Relaxed structures: MnFe2Al

Biaxial strain was applied to MnFe2Al in the (100) plane. Positive strain is tensile. Indices refer to the conventional cell of the ordered crystal (I4/mmm). On the cubic axes of the simpler crystal in which Al and Mn aren't told apart, (100) is of the type {110}. The atoms and the rest of the lattice relaxed, so that the only stress is the imposed one.

MnFe2Al (I4/mmm), -0.75% biaxial strain in the (100) plane, spin-polarized, relaxed in PBEsol:
{"group": "Immm", "cell": {"a": 3.93, "b": 3.975, "c": 5.545}, "sites": [["Al", "2a", 0, 0, 0], ["Fe", "4j", 0, 0.5, 0.2497], ["Mn", "2c", 0, 0, 0.5]]}

MnFe2Al (I4/mmm), +0.75% biaxial strain in the (100) plane, spin-polarized, relaxed in PBEsol:
{"group": "Immm", "cell": {"a": 3.945, "b": 3.99, "c": 5.628}, "sites": [["Al", "2a", 0, 0, 0], ["Fe", "4j", 0, 0.5, 0.2496], ["Mn", "2c", 0, 0, 0.5]]}

MnFe2Al (I4/mmm), +1.5% biaxial strain in the (100) plane, spin-polarized, relaxed in PBEsol:
{"group": "Immm", "cell": {"a": 3.929, "b": 4.019, "c": 5.67}, "sites": [["Al", "2a", 0, 0, 0], ["Fe", "4j", 0, 0.5, 0.2492], ["Mn", "2c", 0, 0, 0.5]]}

MnFe2Al (I4/mmm), +1.5% biaxial strain in the (100) plane, other dimensions held, spin-polarized, relaxed in PBEsol:
{"group": "Immm", "cell": {"a": 3.96, "b": 4.019, "c": 5.67}, "sites": [["Al", "2a", 0, 0, 0], ["Fe", "4j", 0, 0.5, 0.2494], ["Mn", "2c", 0, 0, 0.5]]}
